Relaxed structures: FeAsS

Biaxial strain was applied to FeAsS in the (001) plane. Positive strain is tensile. The atoms and the rest of the lattice relaxed, so that the only stress is the imposed one.

FeAsS (P21/c), -0.75% biaxial strain in the (001) plane, relaxed in PBEsol:
{"group": "P2_1/c", "cell": {"a": 5.613, "b": 5.545, "c": 5.685, "beta": 111.92}, "sites": [["As", "4e", 0.3528, 0.1326, 0.1263], ["Fe", "4e", 0.2121, 0.5093, 0.2019], ["S", "4e", 0.1526, 0.6334, 0.8228]]}

FeAsS (P21/c), -0.75% biaxial strain in the (001) plane, relaxed in r2SCAN:
{"group": "P2_1/c", "cell": {"a": 5.654, "b": 5.6, "c": 5.72, "beta": 111.51}, "sites": [["As", "4e", 0.3522, 0.1304, 0.1275], ["Fe", "4e", 0.2131, 0.5087, 0.2032], ["S", "4e", 0.153, 0.6305, 0.8227]]}

FeAsS (P21/c), -1.5% biaxial strain in the (001) plane, relaxed in PBEsol:
{"group": "P2_1/c", "cell": {"a": 5.57, "b": 5.503, "c": 5.692, "beta": 111.67}, "sites": [["As", "4e", 0.3521, 0.1325, 0.1246], ["Fe", "4e", 0.2125, 0.5093, 0.2012], ["S", "4e", 0.1533, 0.6332, 0.823]]}

FeAsS (P21/c), -1.5% biaxial strain in the (001) plane, relaxed in r2SCAN:
{"group": "P2_1/c", "cell": {"a": 5.611, "b": 5.558, "c": 5.726, "beta": 111.29}, "sites": [["As", "4e", 0.3515, 0.1304, 0.1261], ["Fe", "4e", 0.2135, 0.5087, 0.2026], ["S", "4e", 0.1537, 0.6306, 0.823]]}

FeAsS (P21/c), -2.25% biaxial strain in the (001) plane, relaxed in PBEsol:
{"group": "P2_1/c", "cell": {"a": 5.528, "b": 5.461, "c": 5.701, "beta": 111.42}, "sites": [["As", "4e", 0.3513, 0.1322, 0.1228], ["Fe", "4e", 0.213, 0.5093, 0.2004], ["S", "4e", 0.1541, 0.6331, 0.8233]]}

FeAsS (P21/c), -2.25% biaxial strain in the (001) plane, relaxed in r2SCAN:
{"group": "P2_1/c", "cell": {"a": 5.569, "b": 5.516, "c": 5.733, "beta": 111.06}, "sites": [["As", "4e", 0.3509, 0.1304, 0.1245], ["Fe", "4e", 0.2139, 0.5087, 0.2019], ["S", "4e", 0.1543, 0.6306, 0.8233]]}

FeAsS (P21/c), -2.25% biaxial strain in the (001) plane, other dimensions held, relaxed in PBEsol:
{"group": "P2_1/c", "cell": {"a": 5.528, "b": 5.461, "c": 5.66, "beta": 111.7}, "sites": [["As", "4e", 0.3518, 0.1326, 0.124], ["Fe", "4e", 0.2127, 0.5093, 0.2008], ["S", "4e", 0.1538, 0.6332, 0.8226]]}

FeAsS (P21/c), -2.25% biaxial strain in the (001) plane, other dimensions held, relaxed in r2SCAN:
{"group": "P2_1/c", "cell": {"a": 5.569, "b": 5.516, "c": 5.696, "beta": 111.25}, "sites": [["As", "4e", 0.3513, 0.1306, 0.1254], ["Fe", "4e", 0.2136, 0.5088, 0.2022], ["S", "4e", 0.1541, 0.6307, 0.8227]]}
